Relaxed structures: Gd2Mo3O12

In Gd2Mo3O12, one O atom in 24 (site 3 of 4) was replaced by N, S or Cl. All runs used one cell of 34 atoms, in which the atoms and the lattice relaxed.

N substituting for O (site 3 of 4) in Gd2Mo3O12 (P-421m), 1 in 24, spin-polarized, relaxed in PBEsol:
34
Lattice="7.4454 -0.0051 0.015 -0.0048 7.3859 0.0234 0.0215 0.0335 10.6719" pbc="T T T"
Mo 7.436 0.01 0.019
O 7.097 1.41 1.036
O 5.107 3.402 1.05
O 2.316 4.036 1.051
O 0.319 6.013 1.06
Gd 6.036 2.338 2.79
Gd 1.404 5.094 2.821
O 5.747 0.055 3.185
O 3.707 5.365 3.207
O 1.715 7.383 3.163
O 3.744 2.083 3.272
O 0.929 2.763 3.301
O 6.505 4.655 3.305
Mo 2.161 1.552 3.819
Mo 5.271 5.864 3.823
O 6.052 2.296 5.117
O 1.466 5.153 5.136
O 2.169 1.427 5.57
O 5.205 5.924 5.576
Mo 5.878 2.18 6.865
Mo 1.573 5.214 6.891
O 4.649 0.925 7.36
N 0.045 1.601 7.416
O 2.792 6.439 7.398
O 2.114 3.656 7.49
O 5.448 3.716 7.626
O 7.456 5.66 7.565
Gd 2.401 1.377 7.894
Gd 5.163 6.029 7.897
O 1.41 0.385 9.656
O 3.416 2.343 9.682
O 4.049 5.148 9.663
O 6.067 7.099 9.677
Mo 3.732 3.751 10.689

S substituting for O (site 3 of 4) in Gd2Mo3O12 (P-421m), 1 in 24, spin-polarized, relaxed in PBEsol:
34
Lattice="7.4842 0.0073 -0.0153 0.0072 7.392 -0.0311 -0.0218 -0.0446 10.5371" pbc="T T T"
O 2.391 4.12 0.873
O 7.213 1.407 0.983
O 0.271 5.99 1.015
O 5.12 3.305 1.105
Gd 1.454 5.063 2.701
Gd 6.159 2.26 2.793
O 5.763 7.372 2.828
O 1.827 7.355 3.045
O 3.76 5.284 3.093
O 1.047 2.734 3.181
O 6.583 4.609 3.26
O 3.854 2.017 3.453
Mo 5.331 5.863 3.618
Mo 2.211 1.508 3.815
O 1.534 5.081 5.004
O 6.367 2.028 5.116
O 5.297 6.18 5.338
O 2.008 1.338 5.553
Mo 5.677 2.297 6.711
O 4.846 3.834 6.779
Mo 1.564 5.149 6.755
O 4.561 0.942 7.168
O 7.436 5.592 7.312
O 2.776 6.382 7.282
O 2.067 3.596 7.38
Gd 5.142 6.022 7.63
Gd 2.335 1.295 7.826
S 7.162 2.327 8.294
O 4.281 4.897 9.401
O 1.404 0.135 9.514
O 3.453 2.163 9.549
O 6.05 6.998 9.457
Mo 3.804 3.609 10.5
Mo 7.455 7.331 10.475

Cl substituting for O (site 3 of 4) in Gd2Mo3O12 (P-421m), 1 in 24, spin-polarized, relaxed in PBEsol:
34
Lattice="7.4652 -0.0398 0.0406 -0.0397 7.3966 -0.011 0.0576 -0.0156 10.6091" pbc="T T T"
O 7.216 1.358 0.998
O 2.386 4.104 0.983
O 5.144 3.348 1.082
O 0.338 6.009 1.07
Gd 6.129 2.238 2.767
Gd 1.44 5.057 2.795
O 5.706 7.347 2.869
O 1.008 2.72 3.217
O 3.728 5.269 3.238
O 1.748 7.341 3.203
O 6.55 4.587 3.335
O 3.816 2.013 3.41
Mo 5.313 5.855 3.71
Mo 2.193 1.522 3.867
O 6.269 1.94 5.074
O 1.512 4.999 5.107
O 5.339 6.202 5.425
O 2.067 1.436 5.623
Mo 5.686 2.348 6.676
O 4.877 3.874 6.889
Mo 1.569 5.134 6.853
O 4.66 0.923 7.341
O 2.785 6.386 7.319
O 2.06 3.595 7.524
O 7.426 5.552 7.461
Gd 5.157 6.077 7.743
Gd 2.487 1.311 7.886
Cl 7.133 2.166 8.458
O 1.494 0.153 9.539
O 4.23 4.94 9.484
O 6.103 6.886 9.649
O 3.483 2.196 9.682
Mo 3.841 3.651 10.613
Mo 0.049 7.327 10.584
